Computed properties of Ta2Sn3S6Se4 (P3m1)

Ta2Sn3S6Se4 was derived from V2Sn3S6Se4 (P3m1; itself made from SnS2 by substitution) by replacing V by Ta.

How was it computed?
r2SCAN+rVV10: meta-GGA DFT (VASP), gave the structure
HSE06: hybrid DFT (VASP), at the r2SCAN+rVV10 geometry
rev-vdW-DF2: plane-wave DFT (VASP), relaxed for itself

Computing times, on virtual CPUs of a shared Intel Xeon server
Method | k-points | One run
r2SCAN+rVV10 (VASP) | 10×10×1 | 4.1 min on 12 CPUs
rev-vdW-DF2 (VASP) | 10×10×1 | 2.8 min on 12 CPUs
HSE06 (VASP) | 10×10×1 | 52 min on 16 CPUs
One run is the wall time to compute the 15-atom cell from scratch, at fixed geometry with those k-points, plus any analysis of its bands, orbitals and charges, which differs between methods. HSE06 (VASP) takes its exact exchange from every second k-point along each axis.

The formation energy's elemental references include the S8 molecule. HSE06 tends to make a metal's bands too wide and its moments too large, so a GGA is often nearer to measurement. The density of states is a broadened average over interpolated bands, and can be 20% or more from the value at the Fermi level itself.

Where are the atoms?
data_Ta2Sn3S6Se4
_symmetry_space_group_name_H-M 'P3m1'
_symmetry_Int_Tables_number 156
_cell_length_a 3.608
_cell_length_b 3.608
_cell_length_c 30.333
_cell_angle_alpha 90
_cell_angle_beta 90
_cell_angle_gamma 120
loop_
_atom_site_label
_atom_site_fract_x
_atom_site_fract_y
_atom_site_fract_z
S1 0.3333 0.6667 0.2523
S2 0.6667 0.3333 0.3484
S3 0.6667 0.3333 0.5514
S4 0.6667 0.3333 0.7493
S5 0.3333 0.6667 0.8472
S6 0.6667 0.3333 0.9478
Ta1 0 0 0.2064
Ta2 0 0 0.5974
Se1 0.3333 0.6667 0.0511
Se2 0.6667 0.3333 0.1536
Se3 0.3333 0.6667 0.4518
Se4 0.3333 0.6667 0.6502
Sn1 0 0 0.9969
Sn2 0 0 0.3976
Sn3 0 0 0.7984

What does the calculation predict?
Method | Formation energy (eV/atom) | Volume per atom (Å³) | Density of states within 0.4 eV of E_F (states/eV per atom)
r2SCAN+rVV10 | −0.705 | 22.80 | 0.27
HSE06 | n/a | n/a | 0.21
rev-vdW-DF2 | −0.618 | 22.62 | 0.29

It has no band gap in r2SCAN+rVV10, and the states at the Fermi level are mainly Ta d. It has none in HSE06 either.